Computed properties of Sr3Pd3GaSn2 (Amm2)

Sr3Pd3GaSn2 was built from SrPdIn (P-62m) by replacing In by Ga, then replacing 66.7% of the Ga by Sn in an ordered pattern.

The geometry is from r2SCAN (our DFT code, 500 eV cutoff) under symmetry constraints. Values from the hybrid HSE06 (our DFT code), PBEsol (our DFT code) and the machine-learned potential PET-OMAD-S follow a separate relaxation.

Computing times, on virtual CPUs of a shared AMD EPYC server
Method | k-points | One run
r2SCAN (our DFT code) | 5×5×7 | 97 s on 1 CPU
PBEsol (our DFT code) | 5×5×7 | 62 s on 1 CPU
r2SCAN+SOC (our DFT code) | 5×5×7 | 1.7 min on 2 CPUs
mBEEF (VASP) | 5×5×7 | not given
HSE06 (our DFT code) | 5×5×7 | 70 s on 6 CPUs
PET-OMAD-S | n/a | under 1 s on 1 CPU
One run is the wall time to compute the 9-atom cell from scratch, at fixed geometry with those k-points, plus any analysis of its bands, orbitals and charges, which differs between methods.

HSE06 tends to make a metal's bands too wide and its moments too large, so a GGA is often nearer to measurement. The density of states is a broadened average over interpolated bands, and can be 20% or more from the value at the Fermi level itself.

Formation energy (eV/atom): r2SCAN gives −0.711, HSE06 gives −0.767, PBEsol gives −0.694, PET-OMAD-S gives −0.693
Volume per atom (Å³): r2SCAN gives 23.80, HSE06 gives 24.01, PBEsol gives 22.98, PET-OMAD-S gives 22.94
Bulk modulus (GPa): PET-OMAD-S gives 63
Density of states within 0.4 eV of E_F (states/eV per atom): r2SCAN gives 0.42, HSE06 gives 0.34, PBEsol gives 0.47

It has no band gap in r2SCAN. It has none in HSE06 either.

At 0 K, PET-OMAD-S finds no imaginary vibration in a supercell of 18 atoms.

The crystal is orthorhombic (Amm2). Its primitive cell in extended XYZ format, in Å:
9
Lattice="7.4418 0 0 -3.7209 6.5779 0 0 0 4.376" pbc="T T T"
Sr -2.162 3.882 0
Sr 4.293 0 0
Sr 1.559 2.696 0
Pd 0.028 0 0
Pd 3.742 2.194 2.188
Pd 0.021 4.384 2.188
Sn -0.878 1.578 2.188
Sn 2.842 5 2.188
Ga 1.718 0 2.188